Relaxed structures: HgN2

Films of HgN2 were cut with (010) or (100) faces. Each has the bulk's composition, and bare surfaces. The in-plane lattice was held at the bulk's, and all atoms relaxed.

HgN2 (C2/m), relaxed in r2SCAN:
{"group": "C2/m", "cell": {"a": 3.51, "b": 5.869, "c": 7.685, "beta": 93.38}, "sites": [["Hg", "2a", 0, 0, 0], ["N", "4i", 0.0236, 0.5, 0.4303]]}

The (010) surface of HgN2 (C2/m), 8.7 Å film, relaxed in PBEsol (doubtful):
9
Lattice="7.8435 -0.0005 0 -0.3061 3.391 0 0 0 18.7776" pbc="T T F"
N 3.377 0.076 4.847
N 4.16 3.315 4.847
Hg -0.153 1.696 6.638
Hg 0 0 9.389
N 4.311 1.604 9.389
N 3.226 1.786 9.389
Hg -0.153 1.696 12.14
N 3.377 0.076 13.93
N 4.16 3.315 13.93
